Relaxed structures: Fe2Ir3Zn

Films of Fe2Ir3Zn were cut with (110) or (101) faces. Each has the bulk's composition, and bare surfaces. Indices refer to the conventional cell of the ordered crystal (P4/mmm). On the tetragonal axes of the simpler crystal in which Fe and Zn aren't told apart, (110) is of the type {110} and (101) is of the type {301}. The in-plane lattice was held at the bulk's, and all atoms relaxed.

The (101) surface of Fe2Ir3Zn (P4/mmm), 10.4 Å film, spin-polarized, relaxed in PBEsol:
24
Lattice="11.0445 0 0 0 2.6783 0 0 0 22.5336" pbc="T T F"
Fe 1.557 0 6.705
Ir 7.41 1.339 6.683
Zn 5.189 0 7.167
Ir 10.583 1.339 7.423
Ir 3.122 1.339 8.11
Fe 8.62 0 8.385
Fe 1.063 0 9.037
Ir 6.645 1.339 9.174
Zn 4.531 0 9.971
Ir 10.077 1.339 10.01
Fe 8.004 0 10.836
Ir 2.369 1.339 10.752
Fe 0.443 0 11.698
Ir 6.078 1.339 11.782
Ir 9.414 1.339 12.523
Zn 3.916 0 12.562
Ir 1.801 1.339 13.36
Fe 7.383 0 13.496
Fe 10.871 0 14.148
Ir 5.325 1.339 14.424
Ir 8.908 1.339 15.111
Zn 3.258 0 15.367
Fe 6.89 0 15.829
Ir 1.037 1.339 15.85
